Relaxed structures: GaSe

One point defect at a time was put into a sheet of GaSe: Se vacancy; Ga-on-Se antisite; Ga vacancy. The perfect cell has 36 atoms. Its lattice was held, and the atoms relaxed.

A neutral Se vacancy in a sheet of GaSe, 36-atom cell, relaxed in PBEsol (GPAW):
35
Lattice="11.2936 0 0 -5.6468 9.7805 0 0 0 17.8694" pbc="T T F"
Se 1.882 7.607 6.514
Se 5.535 1.083 6.58
Se 9.523 1.083 6.58
Se 0.059 4.252 6.58
Se 3.705 4.252 6.58
Se 7.529 4.347 6.574
Se -1.934 7.706 6.58
Se 5.699 7.706 6.58
Ga 7.529 0.01 7.669
Ga 0.299 0.172 7.712
Ga 3.466 0.172 7.712
Ga 1.882 2.915 7.712
Ga -1.87 3.253 7.734
Ga 5.634 3.253 7.734
Ga -3.765 6.535 7.734
Ga -0.009 6.515 7.669
Ga 3.773 6.515 7.669
Ga 7.529 0.037 10.097
Ga -0.032 6.502 10.097
Ga 3.796 6.502 10.097
Ga 0.08 0.046 10.17
Ga 3.684 0.046 10.17
Ga 1.882 3.167 10.17
Ga -1.877 3.257 10.171
Ga 5.641 3.257 10.171
Ga -3.765 6.527 10.171
Se 1.882 5.411 11.211
Se -0.02 8.705 11.211
Se 3.784 8.705 11.211
Se 7.529 2.166 11.34
Se -1.876 5.437 11.34
Se 5.64 5.437 11.34
Se -0.016 2.183 11.408
Se 3.781 2.183 11.408
Se -3.765 8.675 11.408

A neutral Ga-on-Se antisite in a sheet of GaSe, 36-atom cell, spin-polarized, relaxed in PBEsol (GPAW):
36
Lattice="11.2936 0 0 -5.6468 9.7805 0 0 0 17.8694" pbc="T T F"
Se 5.704 1.085 6.495
Se 9.354 1.085 6.495
Se 7.529 4.347 6.52
Se -0.028 4.397 6.495
Se 3.792 4.397 6.495
Se -1.853 7.558 6.495
Se 1.882 7.607 6.537
Se 5.617 7.558 6.495
Ga 1.882 1.087 7.108
Ga -1.875 3.256 7.686
Ga 5.64 3.256 7.686
Ga 1.882 3.425 7.681
Ga -3.765 6.529 7.686
Ga 0.008 6.525 7.728
Ga 3.757 6.525 7.728
Ga -1.74 9.698 7.681
Ga 5.504 9.698 7.681
Ga 1.882 9.771 7.728
Ga -1.873 3.255 10.121
Ga 1.882 3.318 10.142
Ga 5.638 3.255 10.121
Ga -3.765 6.531 10.121
Ga -1.832 9.752 10.142
Ga 5.597 9.752 10.142
Ga 0.015 6.529 10.173
Ga 3.75 6.529 10.173
Ga 1.882 9.764 10.173
Se 0.007 2.169 11.288
Se 3.757 2.169 11.288
Se 7.529 2.182 11.298
Se -1.889 5.429 11.298
Se 5.654 5.429 11.298
Se -3.765 8.702 11.288
Se 1.882 5.459 11.389
Se 0.022 8.681 11.389
Se 3.743 8.681 11.389

A neutral Ga vacancy in a sheet of GaSe, 36-atom cell, spin-polarized, relaxed in PBEsol (GPAW):
35
Lattice="11.2936 0 0 -5.6468 9.7805 0 0 0 17.8694" pbc="T T F"
Se 5.647 1.107 6.442
Se 3.782 4.337 6.442
Se 7.511 4.337 6.442
Se 0 4.364 6.624
Se -1.868 7.599 6.624
Se 1.868 7.599 6.624
Se 1.69 0.976 7.148
Se 9.604 0.976 7.148
Se 5.647 7.829 7.148
Ga 5.647 3.26 7.663
Ga 3.858 0.017 7.753
Ga 7.436 0.017 7.753
Ga 1.943 3.333 7.753
Ga 9.35 3.333 7.753
Ga 3.733 6.431 7.753
Ga 7.561 6.431 7.753
Ga 0 6.52 7.822
Ga 0 0 8.969
Ga 5.647 3.26 10.117
Ga -1.914 3.349 10.186
Ga 1.914 3.349 10.186
Ga -3.703 6.448 10.186
Ga 3.703 6.448 10.186
Ga -1.789 9.764 10.186
Ga 1.789 9.764 10.186
Ga 0 6.52 10.276
Se 0 1.951 10.79
Se -3.957 8.805 10.79
Se 3.957 8.805 10.79
Se 3.779 2.182 11.315
Se 7.515 2.182 11.315
Se 5.647 5.417 11.315
Se -1.864 5.444 11.497
Se 1.864 5.444 11.497
Se 0 8.673 11.497
